Orthorhombic Ta2Nb3Au from first principles

Ta2Nb3Au was built from Nb5Au (Cmmm) by replacing 40% of the Nb by Ta in an ordered pattern.

r2SCAN: meta-GGA DFT (our DFT code), gave the structure
HSE06: hybrid DFT (our DFT code), relaxed for itself
PBEsol: plane-wave DFT (our DFT code), relaxed for itself

Computing times, on virtual CPUs of a shared AMD EPYC server
Method | k-points | One run
r2SCAN (our DFT code) | 8×8×11 | 66 s on 1 CPU
PBEsol (our DFT code) | 8×8×11 | 42 s on 1 CPU
r2SCAN+rVV10 (VASP) | 8×8×11 | not given
TM (VASP) | 8×8×11 | not given
HSE06 (our DFT code) | 7×7×9 | 49 s on 6 CPUs
One run is the wall time to compute the 6-atom cell from scratch, at fixed geometry with those k-points, plus any analysis of its bands, orbitals and charges, which differs between methods.

HSE06 tends to make a metal's bands too wide and its moments too large, so a GGA is often nearer to measurement. The density of states is a broadened average over interpolated bands, and can be 20% or more from the value at the Fermi level itself.

Property | r2SCAN | HSE06 | PBEsol
Formation energy (eV/atom) | −0.041 | −0.032 | −0.051
Volume per atom (Å³) | 17.79 | 17.70 | 17.39
Bulk modulus (GPa) | n/a | n/a | 200
Density of states within 0.4 eV of E_F (states/eV per atom) | 0.94 | 0.78 | 0.96
Shear modulus (GPa) | n/a | n/a | 65
Debye temperature from elasticity (K) | n/a | n/a | 286

It has no band gap in r2SCAN, and the states at the Fermi level are mainly Nb d and Ta d. It has none in HSE06 either. The machine-learned potential MACE-MPA-0 disagrees on the shear modulus, giving 47 GPa.

At 0 K, r2SCAN finds no imaginary vibration at the zone centre. Its r2SCAN energy of mixing from Nb5Au and Ta5Au in the Cmmm structure is +13 meV/atom.

The crystal is orthorhombic (Cmmm). Its primitive cell in JSON:
{"lattice_angstrom": [[2.3274, -6.7409, 0.0], [2.3274, 6.7409, 0.0], [0.0, 0.0, 3.4026]], "species": ["Nb", "Nb", "Nb", "Ta", "Ta", "Au"], "fractional": [[0.0, 0.0, 0.0], [0.6705, 0.3295, 0.0], [0.3295, 0.6705, 0.0], [0.836, 0.164, 0.5], [0.164, 0.836, 0.5], [0.5, 0.5, 0.5]]}